Relaxed structures: Li4C2PN3

Films of Li4C2PN3 with (110) faces were cut to different thicknesses. Each has the bulk's composition, and bare surfaces. Indices refer to the conventional cell of the ordered crystal (Amm2). The in-plane lattice was held at the bulk's, and all atoms relaxed.

The (110) surface of Li4C2PN3 (Amm2), 4.0 Å film, relaxed in PBEsol (VASP):
20
Lattice="8.0051 0 0 0 8.9674 0 0 0 15.3254" pbc="T T F"
P 6.282 5.363 5.738
Li 4.023 6.291 6.383
Li 0.479 6.365 6.412
C 5.967 4.237 6.948
N 2.251 5.679 6.926
Li 7.886 2.881 7.348
C 2.05 4.525 7.317
Li 6.271 7.257 7.481
N 4.312 7.838 7.564
N 0.21 7.852 7.621
N 1.853 3.369 7.705
Li 3.797 2.773 7.844
N 5.757 3.355 7.761
C 0.013 0.041 8.008
Li 2.183 7.365 7.978
N 7.818 1.195 8.399
C 4.101 8.721 8.377
Li 6.045 1.808 8.943
Li 1.584 1.881 8.914
P 3.787 0.879 9.587

The (110) surface of Li4C2PN3 (Amm2), 6.0 Å film, relaxed in PBEsol (VASP):
30
Lattice="8.0051 0 0 0 8.9674 0 0 0 17.3266" pbc="T T F"
P 6.048 5.983 5.977
C 6.089 4.406 6.558
Li 3.981 2.69 6.721
Li 0.08 2.541 6.931
N 6.111 3.242 6.927
Li 3.762 6.335 6.871
Li 0.252 6.696 6.911
N 1.998 3.252 6.952
C 1.945 4.487 7.029
N 1.911 5.718 7.116
Li 6.106 6.744 8.475
Li 6.203 2.199 8.645
C 0.041 0.07 8.663
P 4.044 1.11 8.663
N 0.041 1.31 8.663
Li 1.884 2.199 8.681
N 4.044 7.209 8.663
N 0.041 7.798 8.663
C 4.044 8.427 8.663
Li 1.981 6.744 8.852
N 6.177 5.718 10.21
C 6.143 4.487 10.298
Li 0.003 2.541 10.395
N 1.977 3.242 10.4
N 6.089 3.252 10.374
Li 7.836 6.696 10.416
Li 4.325 6.335 10.455
Li 4.106 2.69 10.605
C 1.999 4.406 10.768
P 2.04 5.983 11.35

The (110) surface of Li4C2PN3 (Amm2), 8.0 Å film, relaxed in PBEsol (VASP):
40
Lattice="8.0051 0 0 0 8.9674 0 0 0 19.3278" pbc="T T F"
P 5.713 6.069 6.341
Li 4.108 3.035 6.715
C 6.093 4.492 6.781
Li 0.237 2.498 6.979
N 2.11 3.287 6.998
N 6.375 3.335 7.039
C 1.896 4.5 7.125
Li 3.44 6.595 7.129
Li 8.004 6.669 7.118
N 1.693 5.711 7.257
P 4.583 0.853 7.946
Li 2.225 1.938 8.496
N 0.243 1.257 8.696
Li 6.472 2.281 8.714
C 3.927 8.467 8.661
C 0.072 0.03 8.789
Li 5.812 6.917 8.807
N 7.914 7.772 8.869
Li 1.685 6.583 9.054
N 3.549 7.384 9.078
Li 4.422 2.1 10.274
N 2.558 2.9 10.25
Li 0.296 2.434 10.521
N 6.199 3.289 10.459
C 6.035 4.514 10.539
N 5.864 5.741 10.631
Li 7.641 6.765 10.614
C 2.18 3.983 10.667
Li 3.883 6.422 10.832
P 1.524 5.337 11.382
N 4.414 1.228 12.071
C 4.211 0.016 12.203
Li 2.667 2.112 12.199
Li 6.109 2.185 12.21
Li 5.87 6.981 12.348
N 3.998 7.771 12.33
N 7.738 7.819 12.289
C 0.014 0.008 12.547
Li 2 7.519 12.613
P 0.394 1.586 12.987
